Crystal record: CuSCO3F3 (R-3)

This crystal was built from AgSCO3F3 (R-3) by replacing Ag by Cu.

The geometry is from r2SCAN+D3(BJ) (our DFT code, 500 eV cutoff) under symmetry constraints. Values from the hybrid HSE06+D3(BJ) (our DFT code) and rVV10 (our DFT code) follow a separate relaxation.

Computing times, on virtual CPUs of a shared AMD EPYC server
Method | k-points | One run
r2SCAN+D3(BJ) (our DFT code) | 4×4×4 | 32 s on 1 CPU
rVV10 (our DFT code) | 4×4×4 | 22 s on 1 CPU
r2SCAN+rVV10 (VASP) | 4×4×4 | not given
RS-DDH (VASP) | 3×3×3 | not given
HSE06+D3(BJ) (our DFT code) | 3×3×3 | 52 s on 1 CPU
One run is the wall time to compute the 18-atom cell from scratch, at fixed geometry with those k-points, plus any analysis of its bands, orbitals and charges, which differs between methods. One run of RS-DDH (VASP) leaves out the run for its permittivity. Semilocal runs correct the energies, forces and stresses of HSE06+D3(BJ) (our DFT code) for a coarse k-mesh, and a single run's time leaves them out.

A machine-learned potential finds that this structure, once disturbed, distorts and gains at least 24 meV per atom. The formation energy's elemental references include diamond-cubic C and the S8 molecule. HSE06+D3(BJ) (our DFT code): In tests on layered crystals, this functional made a layer's own lattice about 1% too small, and put the layers about 3% too close. The HSE06+D3(BJ) k-mesh is coarse, which can put its gap about 0.05 eV off.

Property | Method and value
Band gap (eV) | r2SCAN+D3(BJ) gives 2.24, HSE06+D3(BJ) gives 4.13, rVV10 gives 1.50
Formation energy (eV/atom) | r2SCAN+D3(BJ) gives −1.310, HSE06+D3(BJ) gives −1.292, rVV10 gives −1.224
Volume per atom (Å³) | r2SCAN+D3(BJ) gives 12.28, HSE06+D3(BJ) gives 12.82, rVV10 gives 12.71
Harmonic-mean electron mass (m_e) | r2SCAN+D3(BJ) gives 1.026, HSE06+D3(BJ) gives 1.050, rVV10 gives 0.982

In r2SCAN+D3(BJ) the gap is indirect; the valence edge is mainly Cu d. The hybrid RS-DDH in the program VASP disagrees on the band gap, giving 6.16 eV.

At 0 K, r2SCAN+D3(BJ) finds it unstable, with imaginary vibration at the zone centre (down to 37i cm⁻¹).

data_CuSCO3F3
_symmetry_space_group_name_H-M 'R-3'
_symmetry_Int_Tables_number 148
_cell_length_a 4.876
_cell_length_b 4.876
_cell_length_c 32.209
_cell_angle_alpha 90
_cell_angle_beta 90
_cell_angle_gamma 120
loop_
_atom_site_label
_atom_site_fract_x
_atom_site_fract_y
_atom_site_fract_z
C1 0 0 0.3867
O1 0.0429 0.3769 0.1225
F1 0.3208 0.4037 0.0396
S1 0 0 0.4442
Cu1 0 0 0.1665